Computed properties of Ti3NbRu3Co (Amm2)

The starting structure is that of TiRu (Pm-3m), with 1/4 of the Ti replaced by Nb and 1/4 of the Ru replaced by Co in one ordered arrangement.

VASP relaxed the cell in r2SCAN, with PBE PAW potentials (Ti_sv, Co, Nb_sv, Ru_pv), a 450 eV cutoff, Gaussian smearing of 0.1 eV. A copy was also relaxed with PBEsol (VASP) and the machine-learned potential MACE-MPA-0.

Computing times, on virtual CPUs of a shared Intel Xeon server
Method | k-points | One run
r2SCAN (VASP) | 11×6×6 | not given
r2SCAN (GPAW) | 11×6×6 | 12 min on 8 CPUs
PBEsol (VASP) | 11×6×6 | not given
MACE-MPA-0 | n/a | under 1 s on 1 CPU
PBEsol+DMFT (w2dynamics) | 12×6×6 | not given
One run is the wall time to compute the 8-atom cell from scratch, at fixed geometry with those k-points, plus any analysis of its bands, orbitals and charges, which differs between methods. DMFT's k-points and times are for primitive cells, which can have fewer atoms, and one run covers its bands and all the iterations of its loop.

r2SCAN tends to overstate a metal's moments. The density of states is a broadened average over interpolated bands, and can be 20% or more from the value at the Fermi level itself. The spins were started parallel, and another order may lie lower.

The crystal is orthorhombic (Amm2). Its primitive cell in extended XYZ format, in Å:
8
Lattice="3.0784 0 0 0 4.354 4.3503 0 -4.354 4.3503" pbc="T T T"
Ti 0 -2.156 2.169
Ti 0 2.156 2.169
Ti 0 0 4.321
Co 1.539 0 2.212
Nb 0 0 0.035
Ru 1.539 -2.158 4.346
Ru 1.539 2.158 4.346
Ru 1.539 0 6.503

At 0 K, MACE-MPA-0 finds no imaginary vibration in a supercell of 16 atoms.

Property | Method and value
Formation energy (eV/atom) | r2SCAN gives −0.617, PBEsol gives −0.531, MACE-MPA-0 gives −0.533
Spin moment per atom (μB) | r2SCAN gives 0.21, PBEsol gives 0.17
Volume per atom (Å³) | r2SCAN gives 14.58, PBEsol gives 14.15, MACE-MPA-0 gives 14.64
Bulk modulus (GPa) | MACE-MPA-0 gives 203
Density of states at E_F (states/eV per atom) | r2SCAN gives 0.42, PBEsol gives 0.64

It has no band gap in r2SCAN, and the states at the Fermi level are mainly Ti d and Ru d. Dynamical mean-field theory (PBEsol+DMFT in w2dynamics; U = 7.3 eV and J = 0.88 eV on Co d; U = 3 eV and J = 0.48 eV on Nb d; U = 4.7 eV and J = 0.62 eV on Ru d; U = 3.7 eV and J = 0.57 eV on Ti d) describes the paramagnet at 600 K. Such results depend on U and J. The paramagnet is a metal whose quasiparticles are damped, so its mass enhancement is rough. It has a mass enhancement of 1.7 and unscreened d moments of up to 0.8 μB.